Relaxed structures: LaScFe4

A uniaxial stress strained LaScFe4 along [001]. Positive strain is tensile. The atoms and the rest of the lattice relaxed, so that the only stress is the imposed one.

LaScFe4 (F-43m), +1% uniaxial strain along [001], spin-polarized, relaxed in PBEsol (VASP):
{"group": "I-4m2", "cell": {"a": 4.996, "c": 7.162}, "sites": [["Fe", "8i", 0, 0.2518, 0.8744], ["La", "2c", 0, 0.5, 0.25], ["Sc", "2b", 0, 0, 0.5]]}

LaScFe4 (F-43m), +2% uniaxial strain along [001], spin-polarized, relaxed in PBEsol (VASP):
{"group": "I-4m2", "cell": {"a": 4.979, "c": 7.233}, "sites": [["Fe", "8i", 0, 0.2519, 0.8745], ["La", "2c", 0, 0.5, 0.25], ["Sc", "2b", 0, 0, 0.5]]}

LaScFe4 (F-43m), +3% uniaxial strain along [001], spin-polarized, relaxed in PBEsol (VASP):
{"group": "I-4m2", "cell": {"a": 4.962, "c": 7.304}, "sites": [["Fe", "8i", 0, 0.252, 0.8747], ["La", "2c", 0, 0.5, 0.25], ["Sc", "2b", 0, 0, 0.5]]}

LaScFe4 (F-43m), +3% uniaxial strain along [001], other dimensions held, spin-polarized, relaxed in PBEsol (VASP):
{"group": "I-4m2", "cell": {"a": 5.014, "c": 7.304}, "sites": [["Fe", "8i", 0, 0.252, 0.8746], ["La", "2c", 0, 0.5, 0.25], ["Sc", "2b", 0, 0, 0.5]]}
